Relaxed structures: Y6FeTe2

In Y6FeTe2, one Te atom in 6 was replaced by Cl or Se. All runs used one cell of 27 atoms, in which the atoms and the lattice relaxed.

Y6FeTe2 (P-62m), spin-polarized, relaxed in r2SCAN:
{"group": "P-62m", "cell": {"a": 8.336, "c": 4.087}, "sites": [["Fe", "1b", 0, 0, 0.5], ["Te", "2c", "1/3", "2/3", 0], ["Y", "3f", 0, 0.7613, 0], ["Y", "3g", 0, 0.3986, 0.5]]}

Y6FeTe2 (P-62m), spin-polarized, relaxed in PBEsol:
{"group": "P-62m", "cell": {"a": 8.206, "c": 3.933}, "sites": [["Fe", "1b", 0, 0, 0.5], ["Te", "2c", "1/3", "2/3", 0], ["Y", "3f", 0, 0.2363, 0], ["Y", "3g", 0, 0.6016, 0.5]]}

Y6FeTe2 (P-62m), spin-polarized, relaxed in HSE06:
{"group": "P-62m", "cell": {"a": 8.369, "c": 4.087}, "sites": [["Fe", "1b", 0, 0, 0.5], ["Te", "2c", "1/3", "2/3", 0], ["Y", "3f", 0, 0.7586, 0], ["Y", "3g", 0, 0.4004, 0.5]]}

Y6FeTe2 (P-62m), spin-polarized, relaxed in HSE12s:
{"group": "P-62m", "cell": {"a": 8.386, "c": 4.109}, "sites": [["Fe", "1b", 0, 0, 0.5], ["Te", "2c", "1/3", "2/3", 0], ["Y", "3f", 0, 0.7562, 0], ["Y", "3g", 0, 0.4013, 0.5]]}

Cl substituting for Te in Y6FeTe2 (P-62m), 1 in 6, spin-polarized, relaxed in r2SCAN:
27
Lattice="4.2659 -7.2439 -4.0518 -8.4058 0.0757 -4.0563 4.1382 7.1728 -4.0575" pbc="T T T"
Y 1.029 -1.742 -10.142
Y -1.995 0.025 -10.14
Y 1.025 1.703 -10.123
Y -1.576 -2.921 -8.148
Fe -0.037 -0.043 -8.117
Y 3.379 -0.045 -8.112
Y -1.737 2.833 -8.078
Fe -4.245 7.223 -8.113
Te 0.073 -4.858 -6.08
Cl -4.427 -1.768 -6.107
Y 1.009 -1.749 -6.099
Y -2.013 -0.03 -6.078
Y 0.964 1.701 -6.106
Te 4.183 2.332 -6.082
Te -4.225 2.4 -6.092
Te -0.043 4.798 -6.14
Te 4.214 -2.434 -6.039
Y 2.54 -4.388 -4.081
Fe 0.018 -0.05 -4.057
Y 3.324 0.018 -4.085
Y -1.709 2.862 -4.064
Y 2.499 4.282 -4.063
Y -1.552 -2.927 -4.014
Y -5.066 0.082 -4.038
Y 1.032 -1.752 -2.016
Y -1.982 -0.009 -2.04
Y 0.964 1.726 -2.025

Cl substituting for Te in Y6FeTe2 (P-62m), 1 in 6, spin-polarized, relaxed in PBEsol:
27
Lattice="4.1463 -7.0872 -3.8892 -8.2441 0.0277 -3.8886 4.0987 7.0602 -3.89" pbc="T T T"
Y 1.004 -1.669 -9.737
Y -1.952 0.021 -9.721
Y 0.985 1.659 -9.729
Y -1.605 -2.819 -7.798
Fe -0.037 -0.031 -7.786
Y 3.304 -0.018 -7.78
Y -1.666 2.829 -7.784
Te -0.008 4.707 -5.869
Te 0.024 -4.736 -5.837
Te 4.134 -2.378 -5.806
Cl -4.239 -2.141 -5.838
Y 0.985 -1.68 -5.833
Y -1.96 -0.002 -5.847
Y 0.965 1.654 -5.846
Te 4.108 2.333 -5.833
Te -4.12 2.366 -5.841
Y 2.482 -4.256 -3.887
Y -1.603 -2.819 -3.879
Y -4.926 0.009 -3.909
Fe -0.063 -0.041 -3.892
Y 3.314 -0.021 -3.878
Y -1.657 2.812 -3.894
Y 2.475 4.243 -3.89
Fe 4.074 7.032 -3.889
Y 0.996 -1.68 -1.943
Y -1.95 0.003 -1.943
Y 0.978 1.654 -1.939

Cl substituting for Te in Y6FeTe2 (P-62m), 1 in 6, spin-polarized, relaxed in HSE06 (doubtful):
27
Lattice="4.2448 -7.2683 -4.0668 -8.4166 0.0464 -4.0738 4.1682 7.2271 -4.0732" pbc="T T T"
Y 1.043 -1.769 -10.187
Y -2.044 0.03 -10.214
Y 1.022 1.702 -10.179
Y -1.614 -2.919 -8.175
Fe -0.099 -0.062 -8.16
Y 3.393 -0.034 -8.159
Y -1.747 2.838 -8.097
Y 0.979 1.725 -6.155
Te -0.023 4.814 -6.155
Te 0.042 -4.864 -6.101
Te 4.218 -2.435 -6.078
Cl -4.37 -1.789 -6.128
Y 1.014 -1.771 -6.133
Y -2.027 -0.017 -6.068
Te -4.237 2.404 -6.107
Te 4.178 2.368 -6.113
Y 2.512 -4.384 -4.125
Fe 0.112 -0.05 -4.06
Y 3.341 0.032 -4.095
Y -1.708 2.893 -4.069
Y 2.502 4.309 -4.093
Fe 4.16 7.16 -4.078
Y -1.601 -2.944 -4.019
Y -5.035 0.064 -4.043
Y 1.065 -1.787 -2.005
Y -2.007 -0.011 -2.048
Y 0.985 1.753 -1.996

Cl substituting for Te in Y6FeTe2 (P-62m), 1 in 6, spin-polarized, relaxed in HSE12s (doubtful):
27
Lattice="4.2556 -7.2755 -4.1375 -8.446 0.0481 -4.156 4.1826 7.2443 -4.1578" pbc="T T T"
Y 1.027 -1.781 -10.38
Y 1.038 1.795 -10.261
Y -1.645 -2.953 -8.365
Fe -3.982 -7.113 -8.283
Fe -0.257 -0.093 -8.324
Y 3.42 -0.035 -8.328
Y -1.807 2.793 -8.207
Y 6.372 -0.024 -6.355
Y 1.019 -1.806 -6.32
Y 0.973 1.722 -6.295
Te -0.028 4.826 -6.285
Te 0.048 -4.872 -6.193
Te 4.214 -2.436 -6.227
Cl -4.48 -1.577 -6.249
Te -4.268 2.385 -6.224
Te 4.201 2.36 -6.227
Y -2.089 -0.058 -6.114
Y 3.365 0.039 -4.256
Y 2.538 -4.393 -4.226
Y -1.737 2.907 -4.178
Y 2.49 4.271 -4.221
Fe 0.195 -0.141 -4.143
Y -1.546 -2.967 -4.015
Y -5.071 0.103 -4.036
Y 0.996 1.808 -2.135
Y 1.103 -1.835 -1.978
Y -2 -0.027 -2.05

Se substituting for Te in Y6FeTe2 (P-62m), 1 in 6, spin-polarized, relaxed in r2SCAN:
{"group": "R3", "cell": {"a": 14.368, "c": 12.213}, "sites": [["Fe", "9b", 0.0017, 0.6669, 0], ["Se", "3a", 0, 0, 0.1664], ["Te", "3a", 0, 0, 0.4998], ["Te", "3a", 0, 0, 0.8336], ["Te", "9b", 0.0001, 0.333, 0.5], ["Y", "9b", 0.0787, 0.5864, 0.4996], ["Y", "9b", 0.0789, 0.8277, 0.1661], ["Y", "9b", 0.0794, 0.5871, 0.1676], ["Y", "9b", 0.1968, 0.0658, 0.0021], ["Y", "9b", 0.1974, 0.0662, 0.331], ["Y", "9b", 0.2002, 0.4655, 0.3336]]}

Se substituting for Te in Y6FeTe2 (P-62m), 1 in 6, spin-polarized, relaxed in PBEsol:
{"group": "R3", "cell": {"a": 14.144, "c": 11.748}, "sites": [["Fe", "9b", 0.001, 0.67, 0.6667], ["Se", "3a", 0, 0, 0.4996], ["Te", "3a", 0, 0, 0.1664], ["Te", "3a", 0, 0, 0.8338], ["Te", "9b", 0, 0.333, 0.8333], ["Y", "9b", 0.0777, 0.5872, 0.833], ["Y", "9b", 0.0782, 0.826, 0.4985], ["Y", "9b", 0.0785, 0.5877, 0.5018], ["Y", "9b", 0.1958, 0.0647, 0.3358], ["Y", "9b", 0.1966, 0.0661, 0.6638], ["Y", "9b", 0.2005, 0.4651, 0.667]]}

Se substituting for Te in Y6FeTe2 (P-62m), 1 in 6, spin-polarized, relaxed in HSE06 (doubtful):
{"group": "R3", "cell": {"a": 14.426, "c": 12.231}, "sites": [["Fe", "9b", 0.0026, 0.6668, 0.3333], ["Se", "3a", 0, 0, 0.4994], ["Te", "3a", 0, 0, 0.1667], ["Te", "3a", 0, 0, 0.8335], ["Te", "9b", 0.0004, 0.3336, 0.5], ["Y", "9b", 0.0796, 0.5855, 0.8327], ["Y", "9b", 0.0799, 0.8295, 0.4992], ["Y", "9b", 0.0804, 0.5861, 0.5015], ["Y", "9b", 0.1964, 0.0649, 0.3352], ["Y", "9b", 0.1969, 0.0655, 0.6645], ["Y", "9b", 0.1996, 0.4659, 0.6671]]}

Se substituting for Te in Y6FeTe2 (P-62m), 1 in 6, spin-polarized, relaxed in HSE12s:
{"group": "R3", "cell": {"a": 14.449, "c": 12.41}, "sites": [["Fe", "9b", 0.0043, 0.684, 0.3333], ["Se", "3a", 0, 0, 0.1641], ["Te", "3a", 0, 0, 0.5023], ["Te", "3a", 0, 0, 0.8339], ["Te", "9b", 0.0015, 0.3339, 0.167], ["Y", "9b", 0.0794, 0.5853, 0.4985], ["Y", "9b", 0.0809, 0.8331, 0.1595], ["Y", "9b", 0.0821, 0.8312, 0.5084], ["Y", "9b", 0.1945, 0.0644, 0.3288], ["Y", "9b", 0.1957, 0.0627, 0.9992], ["Y", "9b", 0.198, 0.4641, 0.3384]]}
